Relaxed structures: RuN2

In RuN2, one N atom in 16 was replaced by B or Br. All runs used one cell of 24 atoms, in which the atoms and the lattice relaxed.

RuN2 (Pnnm), relaxed in HSE12s:
{"group": "Pnnm", "cell": {"a": 3.999, "b": 4.865, "c": 2.704}, "sites": [["N", "4g", 0.122, 0.5886, 0], ["Ru", "2a", 0, 0, 0]]}

B substituting for N in RuN2 (Pnnm), 1 in 16, relaxed in r2SCAN:
24
Lattice="-4.2287 5.0153 0 -3.8911 -4.7304 0 4.0599 -0.1424 5.507" pbc="T T T"
B -3.623 -2.519 0
N -4.735 -1.703 0
Ru -4.015 0.189 0
Ru -7.906 0.337 0
N -3.683 2.204 0
N -4.705 3.056 0
Ru -1.975 -2.481 1.362
N -2.454 -0.432 1.358
N -6.536 -0.292 1.392
N -1.468 0.432 1.399
N -5.512 0.573 1.395
Ru -2.177 2.459 1.447
N -3.524 -2.656 2.739
Ru -4.002 0.175 2.737
N -0.648 2.935 2.723
N -0.479 -1.938 2.784
Ru 0.058 0.032 2.77
N -3.693 2.217 2.768
Ru -2.008 -2.414 4.06
N 1.606 -0.574 4.149
N -2.476 -0.434 4.115
N 2.592 0.29 4.108
N -1.452 0.43 4.111
Ru -2.143 2.392 4.145

B substituting for N in RuN2 (Pnnm), 1 in 16, relaxed in PBEsol:
24
Lattice="-4.2507 5.0054 0 -3.834 -4.656 0 4.0423 -0.1747 5.4566" pbc="T T T"
B -3.596 -2.468 0
N -4.712 -1.63 0
Ru -3.982 0.229 0
Ru -7.877 0.407 0
N -3.695 2.231 0
N -4.733 3.076 0
N -2.435 -0.431 1.347
Ru -1.96 -2.455 1.35
N -6.502 -0.252 1.379
N -1.436 0.435 1.373
N -5.469 0.611 1.377
Ru -2.206 2.434 1.421
N -3.498 -2.58 2.706
Ru 0.085 0.046 2.746
Ru -3.958 0.221 2.711
N -0.684 2.93 2.697
N -0.475 -1.9 2.759
N -3.707 2.251 2.75
Ru -1.997 -2.397 4.036
N 1.607 -0.605 4.11
N -2.459 -0.427 4.077
N 2.607 0.26 4.083
N -1.427 0.436 4.079
Ru -2.168 2.375 4.106

B substituting for N in RuN2 (Pnnm), 1 in 16, relaxed in HSE06:
24
Lattice="-4.0752 4.8776 0 -4.0589 -4.8611 0 4.0671 -0.0082 5.4329" pbc="T T T"
B -3.544 -2.302 0
N -4.827 -1.951 0
Ru -8.047 -0.031 0
Ru -4.042 0.021 0
N -3.591 1.986 0
N -4.52 2.882 0
Ru -2.001 -2.491 1.384
N -6.591 -0.463 1.366
N -2.502 -0.445 1.359
N -5.589 0.402 1.395
N -1.511 0.414 1.397
Ru -2.051 2.424 1.468
N -3.568 -2.9 2.68
Ru -4.082 -0.02 2.701
Ru -0.015 -0.028 2.732
N -0.524 2.865 2.67
N -0.516 -2.005 2.763
N -3.576 1.969 2.753
Ru -2.043 -2.446 3.965
N -1.522 0.393 4.038
N 2.556 0.406 4.036
Ru -2.009 2.378 4.049
N -2.524 -0.471 4.067
N 1.566 -0.453 4.074

Br substituting for N in RuN2 (Pnnm), 1 in 16, relaxed in r2SCAN:
24
Lattice="-4.1253 4.9726 0 -4.1303 -4.9764 0 4.1278 0.0019 5.6468" pbc="T T T"
Br -3.46 -2.966 0
N -5.045 -1.727 0
Ru -4.274 0.049 0
N -3.658 2.015 0
N -4.713 2.853 0
Ru -4.199 4.823 0
N -1.568 0.433 1.344
Ru -2.108 2.497 1.374
N -6.739 -0.445 1.474
N -2.529 -0.436 1.51
N -5.694 0.406 1.45
Ru -1.928 -2.488 1.695
N -3.561 -2.953 2.807
N -4.545 -2.026 2.773
Ru -4.06 -0.019 2.757
N -3.559 2.022 2.84
N -0.417 -2.025 2.874
Ru 0.067 -0.017 2.889
Ru -1.926 2.486 3.952
N 1.599 -0.434 4.137
N -2.611 -0.443 4.173
N -1.566 0.408 4.197
Ru -2.11 -2.478 4.273
N 2.56 0.435 4.303

Br substituting for N in RuN2 (Pnnm), 1 in 16, relaxed in PBEsol:
24
Lattice="-4.1128 4.9397 0 -4.1239 -4.9485 0 4.1183 0.0044 5.543" pbc="T T T"
Br -3.476 -2.967 0
N -5.011 -1.71 0
Ru -4.216 0.043 0
N -3.624 1.991 0
N -4.684 2.831 0
Ru -4.175 4.784 0
N -1.556 0.435 1.343
N -6.719 -0.456 1.435
N -2.547 -0.439 1.449
N -5.671 0.413 1.432
Ru -2.09 2.483 1.368
Ru -1.936 -2.47 1.641
Ru -4.078 -0.02 2.724
N -0.429 2.937 2.717
N -3.56 -2.941 2.759
N -0.435 -2.007 2.826
Ru 0.041 -0.016 2.819
N -3.555 2.003 2.784
Ru -1.931 2.474 3.902
N -2.601 -0.452 4.108
N 1.571 -0.434 4.094
N -1.553 0.417 4.111
Ru -2.095 -2.461 4.175
N 2.562 0.439 4.2

Br substituting for N in RuN2 (Pnnm), 1 in 16, relaxed in HSE06:
24
Lattice="-4.0486 4.9277 0 -4.117 -4.9842 0 4.0828 0.0283 5.6328" pbc="T T T"
Br -3.475 -2.966 0
N -4.936 -1.815 0
Ru -0.12 -0.142 0
Ru -4.226 0.025 0
N -3.619 1.994 0
N -4.689 2.821 0
N -1.566 0.42 1.313
Ru -2.103 2.475 1.334
N -5.629 0.365 1.406
N -6.642 -0.476 1.491
N -2.495 -0.454 1.545
Ru -1.922 -2.48 1.673
N -3.526 -2.968 2.799
N -0.415 -2.022 2.808
Ru -3.988 -0.043 2.78
N -3.492 1.988 2.833
N -0.381 2.934 2.825
Ru 0.095 -0.015 2.853
Ru -1.888 2.476 3.96
N -2.559 -0.448 4.142
N 1.588 -0.425 4.088
N -1.546 0.394 4.227
Ru -2.138 -2.481 4.299
N 2.516 0.448 4.32
